Relaxed structures: Ni2AgCuIn8

Films of Ni2AgCuIn8 with (110) faces were cut to different thicknesses. Each has the bulk's composition, and bare surfaces. The in-plane lattice was held at the bulk's, and all atoms relaxed.

The (110) surface of Ni2AgCuIn8 (P422), 4.6 Å film, relaxed in r2SCAN:
12
Lattice="5.3361 0 0 0 9.3959 0 0 0 17.4227" pbc="T T F"
In 4.003 0.597 6.433
In 1.333 8.799 6.433
In 1.353 2.32 8.105
In 3.983 7.076 8.105
Ni 0 0 8.711
Ni 2.668 0 8.711
Ag 0 4.698 8.711
Cu 2.668 4.698 8.711
In 3.983 2.32 9.317
In 1.353 7.076 9.317
In 1.333 0.597 10.99
In 4.003 8.799 10.99

The (110) surface of Ni2AgCuIn8 (P422), 4.6 Å film, relaxed in PBEsol:
12
Lattice="5.3449 0 0 0 9.2888 0 0 0 17.4227" pbc="T T F"
In 4.01 0.613 6.455
In 1.335 8.676 6.455
In 1.357 2.303 8.097
In 3.988 6.986 8.097
Ni 0 0 8.711
Ni 2.672 0 8.711
Ag 0 4.644 8.711
Cu 2.672 4.644 8.711
In 3.988 2.303 9.326
In 1.357 6.986 9.326
In 1.335 0.613 10.968
In 4.01 8.676 10.968

The (110) surface of Ni2AgCuIn8 (P422), 4.6 Å film, relaxed in r2SCAN+rVV10:
12
Lattice="5.2683 0 0 0 9.3689 0 0 0 17.4227" pbc="T T F"
In 3.953 0.664 6.449
In 1.315 8.705 6.449
In 1.337 2.311 8.043
In 3.931 7.057 8.043
Ni 0 0 8.711
Ni 2.634 0 8.711
Ag 0 4.684 8.711
Cu 2.634 4.684 8.711
In 3.931 2.311 9.38
In 1.337 7.057 9.38
In 1.315 0.664 10.974
In 3.953 8.705 10.974

The (110) surface of Ni2AgCuIn8 (P422), 9.3 Å film, relaxed in r2SCAN:
24
Lattice="5.3361 0 0 0 9.3959 0 0 0 22.0668" pbc="T T F"
In 4.025 0.856 6.501
In 1.311 8.54 6.501
In 1.373 2.286 7.867
In 3.963 7.11 7.867
Ag 0 4.698 8.62
Ni 2.668 0 8.731
Ni 0 0 8.784
Cu 2.668 4.698 8.894
In 3.995 2.257 9.482
In 1.341 7.139 9.482
In 1.346 0.827 10.915
In 3.99 8.569 10.915
In 1.346 3.871 11.152
In 3.99 5.525 11.152
In 3.995 2.441 12.585
In 1.341 6.955 12.585
Cu 2.668 0 13.172
Ni 0 4.698 13.282
Ni 2.668 4.698 13.335
Ag 0 0 13.447
In 1.373 2.412 14.2
In 3.963 6.984 14.2
In 4.025 3.842 15.565
In 1.311 5.554 15.565

The (110) surface of Ni2AgCuIn8 (P422), 9.3 Å film, relaxed in PBEsol:
24
Lattice="5.3449 0 0 0 9.2888 0 0 0 22.0668" pbc="T T F"
In 4.029 0.844 6.551
In 1.316 8.445 6.551
In 1.378 2.265 7.912
In 3.967 7.024 7.912
Ag 0 4.644 8.627
Ni 0 0 8.814
Ni 2.672 0 8.772
Cu 2.672 4.644 8.871
In 4.003 2.243 9.508
In 1.342 7.046 9.508
In 1.346 0.815 10.943
In 3.999 8.474 10.943
In 1.346 3.83 11.124
In 3.999 5.459 11.124
In 4.003 2.401 12.559
In 1.342 6.887 12.559
Cu 2.672 0 13.196
Ni 0 4.644 13.252
Ni 2.672 4.644 13.295
Ag 0 0 13.44
In 1.378 2.379 14.154
In 3.967 6.909 14.154
In 4.029 3.8 15.516
In 1.316 5.488 15.516

The (110) surface of Ni2AgCuIn8 (P422), 9.3 Å film, relaxed in r2SCAN+rVV10:
24
Lattice="5.2683 0 0 0 9.3689 0 0 0 22.0668" pbc="T T F"
In 3.974 0.879 6.524
In 1.294 8.49 6.524
In 1.356 2.276 7.844
In 3.912 7.093 7.844
Ag 0 4.684 8.613
Ni 0 0 8.798
Ni 2.634 0 8.751
Cu 2.634 4.684 8.881
In 3.944 2.257 9.493
In 1.324 7.112 9.493
In 1.328 0.83 10.927
In 3.94 8.539 10.927
In 1.328 3.855 11.14
In 3.94 5.514 11.14
In 3.944 2.427 12.574
In 1.324 6.941 12.574
Cu 2.634 0 13.185
Ni 0 4.684 13.269
Ni 2.634 4.684 13.316
Ag 0 0 13.454
In 1.356 2.408 14.222
In 3.912 6.96 14.222
In 3.974 3.805 15.543
In 1.294 5.563 15.543

The (110) surface of Ni2AgCuIn8 (P422), 13.9 Å film, relaxed in r2SCAN:
36
Lattice="5.3361 0 0 0 9.3959 0 0 0 26.7109" pbc="T T F"
In 4.014 0.814 6.476
In 1.322 8.582 6.476
In 1.364 2.271 7.812
In 3.972 7.125 7.812
Ag 0 4.698 8.612
Ni 0 0 8.78
Ni 2.668 0 8.752
Cu 2.668 4.698 8.888
In 3.991 2.261 9.393
In 1.345 7.135 9.393
In 1.359 0.827 10.92
In 3.977 8.569 10.92
In 1.34 3.884 11.162
In 3.996 5.512 11.162
In 3.98 2.48 12.506
In 1.356 6.916 12.506
Ag 0 0 13.355
Cu 2.668 0 13.355
Ni 0 4.698 13.355
Ni 2.668 4.698 13.355
In 1.356 2.48 14.205
In 3.98 6.916 14.205
In 3.996 3.884 15.548
In 1.34 5.512 15.548
In 3.977 0.827 15.791
In 1.359 8.569 15.791
In 1.345 2.261 17.318
In 3.991 7.135 17.318
Cu 2.668 4.698 17.823
Ni 0 0 17.931
Ni 2.668 0 17.959
Ag 0 4.698 18.099
In 3.972 2.271 18.899
In 1.364 7.125 18.899
In 1.322 0.814 20.235
In 4.014 8.582 20.235

The (110) surface of Ni2AgCuIn8 (P422), 13.9 Å film, relaxed in PBEsol:
36
Lattice="5.3449 0 0 0 9.2888 0 0 0 26.7109" pbc="T T F"
In 4.022 0.816 6.553
In 1.323 8.472 6.553
In 1.374 2.26 7.895
In 3.971 7.029 7.895
Ag 0 4.644 8.647
Ni 0 0 8.825
Ni 2.672 0 8.798
Cu 2.672 4.644 8.896
In 4.003 2.245 9.465
In 1.342 7.044 9.465
In 1.361 0.814 10.959
In 3.983 8.475 10.959
In 1.341 3.847 11.166
In 4.004 5.442 11.166
In 3.987 2.441 12.523
In 1.358 6.848 12.523
Ag 0 0 13.355
Cu 2.672 0 13.355
Ni 0 4.644 13.355
Ni 2.672 4.644 13.355
In 1.358 2.441 14.188
In 3.987 6.848 14.188
In 4.004 3.847 15.545
In 1.341 5.442 15.545
In 3.983 0.814 15.752
In 1.361 8.475 15.752
In 1.342 2.245 17.246
In 4.003 7.044 17.246
Cu 2.672 4.644 17.814
Ni 0 0 17.885
Ni 2.672 0 17.913
Ag 0 4.644 18.064
In 3.971 2.26 18.816
In 1.374 7.029 18.816
In 1.323 0.816 20.157
In 4.022 8.472 20.157

The (110) surface of Ni2AgCuIn8 (P422), 13.9 Å film, relaxed in r2SCAN+rVV10:
36
Lattice="5.2683 0 0 0 9.3689 0 0 0 26.7109" pbc="T T F"
In 3.964 0.842 6.509
In 1.304 8.527 6.509
In 1.346 2.258 7.797
In 3.922 7.11 7.797
Ag 0 4.684 8.616
Ni 0 0 8.803
Ni 2.634 0 8.775
Cu 2.634 4.684 8.888
In 3.941 2.261 9.417
In 1.328 7.108 9.417
In 1.341 0.837 10.931
In 3.927 8.532 10.931
In 1.321 3.871 11.16
In 3.947 5.498 11.16
In 3.93 2.47 12.508
In 1.338 6.899 12.508
Ag 0 0 13.355
Cu 2.634 0 13.355
Ni 0 4.684 13.355
Ni 2.634 4.684 13.355
In 1.338 2.47 14.203
In 3.93 6.899 14.203
In 3.947 3.871 15.551
In 1.321 5.498 15.551
In 3.927 0.837 15.78
In 1.341 8.532 15.78
In 1.328 2.261 17.294
In 3.941 7.108 17.294
Cu 2.634 4.684 17.823
Ni 0 0 17.908
Ni 2.634 0 17.936
Ag 0 4.684 18.095
In 3.922 2.258 18.914
In 1.346 7.11 18.914
In 1.304 0.842 20.202
In 3.964 8.527 20.202
